Sr3SnTi2O9 (Cmmm)

This crystal was modelled from Pb3ZrTi2O9 (Cmmm; itself made from PbTiO3 by substitution) by replacing Zr by Sn, then replacing Pb by Sr.

The geometry is from PBEsol (Quantum ESPRESSO, 60 Ry cutoff) under symmetry constraints. Single-point runs followed with PBE+U (VASP; U = 4.2 eV on Ti d). Values from local-orbital LDA+U (SIESTA; U = 3.5 eV on Ti 3d) follow a separate relaxation.

Computing times, on virtual CPUs of a shared server
Method | k-points | One run
PBEsol (Quantum ESPRESSO) | 5×5×7 | 3.3 min on 8 CPUs
PBE+U (VASP) | 5×5×7 | not given
LDA+U (SIESTA) | 5×5×7 | not given
One run is the wall time to compute the 15-atom cell from scratch, at fixed geometry with those k-points, plus any analysis of its bands, orbitals and charges, which differs between methods.

A machine-learned potential finds that this structure, once disturbed, distorts and gains at least 7 meV per atom.

Property | PBEsol | PBE+U | LDA+U
Band gap (eV) | 2.46 | 2.99 | 2.80
Formation energy (eV/atom) | −2.940 | n/a | n/a
Volume per atom (Å³) | 12.33 | n/a | 12.23
Harmonic-mean hole mass (m_e) | 1.18 | 1.18 | 1.14

In PBEsol the gap is indirect; the valence edge is mainly O p; the conduction edge is mainly Ti d.

At 0 K, the machine-learned potential MACE-MPA-0 finds it unstable, with imaginary vibration at the zone centre (down to 175i cm⁻¹).

data_Sr3SnTi2O9
_symmetry_space_group_name_H-M 'Cmmm'
_symmetry_Int_Tables_number 65
_cell_length_a 5.579
_cell_length_b 16.749
_cell_length_c 3.959
_cell_angle_alpha 90
_cell_angle_beta 90
_cell_angle_gamma 90
loop_
_atom_site_label
_atom_site_fract_x
_atom_site_fract_y
_atom_site_fract_z
O1 0.25 0.25 0.5
O2 0 0.3292 0
O3 0.2579 0.0862 0.5
O4 0 0 0
Ti1 0 0.332 0.5
Sn1 0 0 0.5
Sr1 0 0.1714 0
Sr2 0 0.5 0

Ti has 6 O at 1.92 to 1.98 Å; Sn has 6 O at 1.98 to 2.04 Å.